Trigonal Cr2Ni2C from first principles

This crystal was built from Cr2Rh2C (R-3m) by replacing Rh by Ni.

How was it computed?
We optimised the atoms and lattice with plane-wave r2SCAN in VASP, keeping the symmetry. For comparison we relaxed it with PBEsol (VASP), the machine-learned potential MACE-MPA-0 and vdW-DF2 (VASP).

Computing times, on virtual CPUs of a shared Intel Xeon server
Method | k-points | One run
r2SCAN (VASP) | 15×15×15 | 3.4 min on 4 CPUs
PBEsol (VASP) | 15×15×15 | 1.8 min on 2 CPUs
vdW-DF2 (VASP) | 15×15×15 | 2.2 min on 2 CPUs
LAK (VASP) | 15×15×15 | 14 min on 1 CPU
MACE-MPA-0 | n/a | under 1 s on 1 CPU
One run is the wall time to compute the 5-atom cell from scratch, at fixed geometry with those k-points, plus any analysis of its bands, orbitals and charges, which differs between methods.

The properties listed below are for a state with no moment on Cr or Ni. The formation energy's elemental references include diamond-cubic C. vdW-DF2 is the second nonlocal van der Waals functional, made for molecules. The density of states is a broadened average over interpolated bands, and can be 20% or more from the value at the Fermi level itself.

What does the calculation predict?
Method | Formation energy (eV/atom) | Volume per atom (Å³) | Bulk modulus (GPa) | Density of states at E_F (states/eV per atom)
r2SCAN | 0.231 | 10.14 | n/a | 1.32
PBEsol | 0.033 | 9.96 | n/a | 1.33
MACE-MPA-0 | 0.043 | 10.33 | 178 | n/a
vdW-DF2 | 0.064 | 11.08 | n/a | 1.56

It has no band gap in r2SCAN, and the states at the Fermi level are mainly Cr d and Ni d.

What is known of its stability?
At 0 K, MACE-MPA-0 finds no imaginary vibration in a supercell of 80 atoms. In r2SCAN it is unstable against its elements.

Where are the atoms?
The crystal is trigonal (R-3m). Its primitive cell in fractional coordinates:
a, b, c = 2.669, 2.669, 8.366 Å; α, β, γ = 99.18°, 90°, 120°
C 0 0 0
Cr 0.6189 0.2379 0.8568
Cr 0.3811 0.7621 0.1432
Ni 0.8735 0.7469 0.6204
Ni 0.1265 0.2531 0.3796